Relaxed structures: NiPt

In NiPt, a fraction x of the Pt atoms was replaced by Co. Every composition used one cell of 12 atoms with 6 of these sites, and the atoms and the lattice relaxed.

NiPt (P2/m), spin-polarized, relaxed in r2SCAN:
{"group": "P2/m", "cell": {"a": 6.487, "b": 2.698, "c": 9.055, "beta": 91.49}, "sites": [["Ni", "1a", 0, 0, 0], ["Ni", "1c", 0, 0, 0.5], ["Ni", "2m", 0.3387, 0, 0.3275], ["Ni", "2n", 0.3326, 0.5, 0.088], ["Pt", "2m", 0.3346, 0, 0.8484], ["Pt", "2n", 0.0197, 0.5, 0.2522], ["Pt", "2n", 0.3307, 0.5, 0.5796]]}

Ni3CoPt2 (Pm), spin-polarized, relaxed in PBEsol:
{"group": "Pm", "cell": {"a": 6.298, "b": 2.624, "c": 8.824, "beta": 90.82}, "sites": [["Co", "1a", 0.3392, 0, 0.8383], ["Co", "1b", 0.6704, 0.5, 0.4205], ["Ni", "1a", 0.0053, 0, 0.0022], ["Ni", "1a", 0.3424, 0, 0.3321], ["Ni", "1a", 0.6661, 0, 0.6655], ["Ni", "1a", 0.9917, 0, 0.5032], ["Ni", "1b", 0.3293, 0.5, 0.0732], ["Ni", "1b", 0.6547, 0.5, 0.9096], ["Pt", "1a", 0.6559, 0, 0.1615], ["Pt", "1b", 0.0117, 0.5, 0.2539], ["Pt", "1b", 0.3403, 0.5, 0.5826], ["Pt", "1b", 0.993, 0.5, 0.7574]]}

Ni3Co2Pt (Pm), spin-polarized, relaxed in PBEsol:
{"group": "Pm", "cell": {"a": 6.142, "b": 2.551, "c": 8.673, "beta": 90.48}, "sites": [["Co", "1a", 0.3308, 0, 0.8414], ["Co", "1b", 0.0051, 0.5, 0.2508], ["Co", "1b", 0.6779, 0.5, 0.4204], ["Co", "1b", 0.9979, 0.5, 0.7555], ["Ni", "1a", 0.0011, 0, 0.9958], ["Ni", "1a", 0.3259, 0, 0.3296], ["Ni", "1a", 0.6815, 0, 0.6679], ["Ni", "1a", 0.9946, 0, 0.4978], ["Ni", "1b", 0.3194, 0.5, 0.0801], ["Ni", "1b", 0.6654, 0.5, 0.9082], ["Pt", "1a", 0.664, 0, 0.1656], ["Pt", "1b", 0.3366, 0.5, 0.5868]]}

Ni6Co5Pt (Pm), spin-polarized, relaxed in PBEsol:
{"group": "Pm", "cell": {"a": 6.068, "b": 2.504, "c": 8.597, "beta": 90.43}, "sites": [["Co", "1a", 0.3333, 0, 0.8333], ["Co", "1a", 0.6645, 0, 0.1574], ["Co", "1b", 0.0028, 0.5, 0.2422], ["Co", "1b", 0.0062, 0.5, 0.7533], ["Co", "1b", 0.3286, 0.5, 0.5913], ["Ni", "1a", 0.0117, 0, 0.5052], ["Ni", "1a", 0.3213, 0, 0.3299], ["Ni", "1a", 0.6689, 0, 0.6758], ["Ni", "1a", 0.999, 0, 0.9982], ["Ni", "1b", 0.3307, 0.5, 0.0803], ["Ni", "1b", 0.6664, 0.5, 0.9173], ["Pt", "1b", 0.6664, 0.5, 0.416]]}

NiCo (P2/m), spin-polarized, relaxed in r2SCAN:
{"group": "P2/m", "cell": {"a": 6.049, "b": 2.443, "c": 8.611, "beta": 90.92}, "sites": [["Co", "2m", 0.3367, 0, 0.1664], ["Co", "2n", 0.0049, 0.5, 0.25], ["Co", "2n", 0.333, 0.5, 0.416], ["Ni", "1a", 0, 0, 0], ["Ni", "1c", 0, 0, 0.5], ["Ni", "2m", 0.3308, 0, 0.6657], ["Ni", "2n", 0.3317, 0.5, 0.9169]]}

NiCo (P2/m), spin-polarized, relaxed in PBEsol:
{"group": "P2/m", "cell": {"a": 6.003, "b": 2.44, "c": 8.516, "beta": 90.39}, "sites": [["Co", "2m", 0.3345, 0, 0.1678], ["Co", "2n", 0.0041, 0.5, 0.2493], ["Co", "2n", 0.333, 0.5, 0.4158], ["Ni", "1a", 0, 0, 0], ["Ni", "1c", 0, 0, 0.5], ["Ni", "2m", 0.3329, 0, 0.6656], ["Ni", "2n", 0.3326, 0.5, 0.9172]]}
